Crystal record: V2CoAu (P4/mmm)

This crystal was modelled from V2FeAu (P4/mmm; itself made from TiFe by substitution) by replacing Fe by Co.

Method
Structure relaxed by PBEsol in the program VASP. Relaxed separately: the machine-learned potential MACE-MPA-0.

Computing times, on virtual CPUs of a shared server
Method | k-points | One run
PBEsol (VASP) | 13×13×7 | 77 s on 1 CPU
MACE-MPA-0 | n/a | under 1 s on 1 CPU
One run is the wall time to compute the 4-atom cell from scratch, at fixed geometry with those k-points, plus any analysis of its bands, orbitals and charges, which differs between methods.

A machine-learned potential finds that this structure, once disturbed, distorts and gains at least 84 meV per atom. The density of states is a broadened average over interpolated bands, and can be 20% or more from the value at the Fermi level itself. The properties listed below are for a state with no moment on Co. The Fermi velocity is from interpolated bands, which at times puts it 10 to 20% too low.

Properties
Property | PBEsol | MACE-MPA-0
Formation energy (eV/atom) | 0.016 | 0.040
Volume per atom (Å³) | 13.39 | 14.00
Density of states at E_F (states/eV per atom) | 1.41 | n/a
Mean Fermi velocity (10⁵ m/s) | 2.4 | n/a

It has no band gap in PBEsol, and the states at the Fermi level are mainly V d and Co d.

Stability
At 0 K, MACE-MPA-0 finds it unstable against strain.

Structure
The crystal is tetragonal, P4/mmm (No. 123), with a = 3.182 Å, c = 5.292 Å. Its sites are V 2g (0, 0, 0.202); Co 1c (1/2, 1/2, 0); Au 1d (1/2, 1/2, 1/2).